Trigonal LiRuSe3 from first principles

This crystal was built from LiRuO3 (R-3) by replacing O by Se.

How was it computed?
Structure relaxed by r2SCAN in the program VASP. Also run on that structure: the hybrid HSE06 (VASP). Relaxed separately: PBEsol (VASP) and the machine-learned potential SevenNet-l3i5.

Computing times, on virtual CPUs of a shared Intel Xeon server
Method | k-points | One run
r2SCAN (VASP) | 6×6×6 | 3.8 min on 2 CPUs
PBEsol (VASP) | 6×6×6 | 3.2 min on 1 CPU
r2SCAN+rVV10 (VASP) | 6×6×6 | 8.8 min on 1 CPU
HSE06 (VASP) | 6×6×6 | 34 min on 16 CPUs
HSE03 (VASP) | 4×4×4 | 16 min on 16 CPUs
SevenNet-l3i5 | n/a | under 1 s on 1 CPU
One run is the wall time to compute the 10-atom cell from scratch, at fixed geometry with those k-points, plus any analysis of its bands, orbitals and charges, which differs between methods. HSE06 (VASP) takes its exact exchange from every second k-point along each axis.

HSE06 tends to make a metal's bands too wide and its moments too large, so a GGA is often nearer to measurement. The density of states is a broadened average over interpolated bands, and can be 20% or more from the value at the Fermi level itself.

What does the calculation predict?
Property | Method and value
Formation energy (eV/atom) | r2SCAN gives −0.480, PBEsol gives −0.418, SevenNet-l3i5 gives −0.456
Volume per atom (Å³) | r2SCAN gives 19.81, PBEsol gives 19.06, SevenNet-l3i5 gives 19.87
Bulk modulus (GPa) | SevenNet-l3i5 gives 56
Density of states at E_F (states/eV per atom) | r2SCAN gives 0.76, HSE06 gives 0.50, PBEsol gives 0.72

It has no band gap in r2SCAN, and the states at the Fermi level are mainly Ru d and Se p. It has none in HSE06 either.

What is known of its stability?
At 0 K, SevenNet-l3i5 finds a vibration that is very soft or unstable.

Where are the atoms?
The crystal is trigonal, R-3 (No. 148, hexagonal axes), with a = 6.604 Å, c = 15.732 Å. Its sites are Li 6c (0, 0, 0.1377); Se 18f (0.0059, 0.3821, 0.0854); Ru 6c (0, 0, 0.3289).